Relaxed structures: TaW2N3

In TaW2N3, every Ta atom was replaced by V or Mo. Each began in the structure of TaW2N3, and the atoms and the lattice relaxed within its symmetry.

TaW2N3 (Cm), relaxed in r2SCAN+D3(BJ):
{"group": "Cm", "cell": {"a": 7.597, "b": 2.876, "c": 5.748, "beta": 100.82}, "sites": [["N", "2a", 0.0564, 0.5, 0.8896], ["N", "2a", 0.2258, 0, 0.5576], ["N", "2a", 0.3844, 0.5, 0.2192], ["Ta", "2a", 0.3333, 0.5, 0.8334], ["W", "2a", 0.0017, 0.5, 0.4971], ["W", "2a", 0.165, 0, 0.1698]]}

VW2N3 (Cm), relaxed in r2SCAN:
{"group": "Cm", "cell": {"a": 7.423, "b": 2.83, "c": 5.626, "beta": 101.5}, "sites": [["N", "2a", 0.0563, 0.5, 0.8882], ["N", "2a", 0.2235, 0, 0.5598], ["N", "2a", 0.3872, 0.5, 0.2186], ["V", "2a", 0.3332, 0.5, 0.8335], ["W", "2a", 0.0018, 0.5, 0.5056], ["W", "2a", 0.1646, 0, 0.1609]]}

VW2N3 (Cm), relaxed in PBEsol:
{"group": "Cm", "cell": {"a": 7.389, "b": 2.818, "c": 5.6, "beta": 101.49}, "sites": [["N", "2a", 0.0559, 0.5, 0.8878], ["N", "2a", 0.224, 0, 0.5612], ["N", "2a", 0.3871, 0.5, 0.2178], ["V", "2a", 0.3333, 0.5, 0.8333], ["W", "2a", 0.0017, 0.5, 0.5057], ["W", "2a", 0.1647, 0, 0.1609]]}

VW2N3 (Cm), relaxed in r2SCAN+D3(BJ):
{"group": "Cm", "cell": {"a": 7.401, "b": 2.82, "c": 5.608, "beta": 101.45}, "sites": [["N", "2a", 0.0561, 0.5, 0.888], ["N", "2a", 0.2237, 0, 0.5602], ["N", "2a", 0.3872, 0.5, 0.2184], ["V", "2a", 0.3332, 0.5, 0.8335], ["W", "2a", 0.0018, 0.5, 0.5057], ["W", "2a", 0.1647, 0, 0.1609]]}

MoW2N3 (Cm), relaxed in PBEsol:
{"group": "Cm", "cell": {"a": 7.532, "b": 2.846, "c": 5.706, "beta": 100.65}, "sites": [["Mo", "2a", 0.3343, 0.5, 0.8342], ["N", "2a", 0.0594, 0.5, 0.8914], ["N", "2a", 0.2166, 0, 0.5468], ["N", "2a", 0.3904, 0.5, 0.2278], ["W", "2a", 0, 0.5, 0.5023], ["W", "2a", 0.1659, 0, 0.1641]]}

VW2N3 (Cm), held on the lattice of TaW2N3, relaxed in r2SCAN:
{"group": "Cm", "cell": {"a": 7.617, "b": 2.885, "c": 5.766, "beta": 100.86}, "sites": [["N", "2a", 0.0587, 0.5, 0.8896], ["N", "2a", 0.2213, 0, 0.556], ["N", "2a", 0.3874, 0.5, 0.2201], ["V", "2a", 0.3328, 0.5, 0.8342], ["W", "2a", 0.0019, 0.5, 0.5058], ["W", "2a", 0.1645, 0, 0.1609]]}

VW2N3 (Cm), held on the lattice of TaW2N3, relaxed in PBEsol:
{"group": "Cm", "cell": {"a": 7.585, "b": 2.873, "c": 5.742, "beta": 100.93}, "sites": [["N", "2a", 0.0581, 0.5, 0.8889], ["N", "2a", 0.2222, 0, 0.5579], ["N", "2a", 0.387, 0.5, 0.2191], ["V", "2a", 0.333, 0.5, 0.8337], ["W", "2a", 0.0018, 0.5, 0.506], ["W", "2a", 0.1645, 0, 0.1611]]}

VW2N3 (Cm), held on the lattice of TaW2N3, relaxed in r2SCAN+D3(BJ):
{"group": "Cm", "cell": {"a": 7.597, "b": 2.876, "c": 5.748, "beta": 100.82}, "sites": [["N", "2a", 0.0584, 0.5, 0.8894], ["N", "2a", 0.2217, 0, 0.5568], ["N", "2a", 0.3872, 0.5, 0.2198], ["V", "2a", 0.3329, 0.5, 0.834], ["W", "2a", 0.0019, 0.5, 0.5059], ["W", "2a", 0.1645, 0, 0.1609]]}
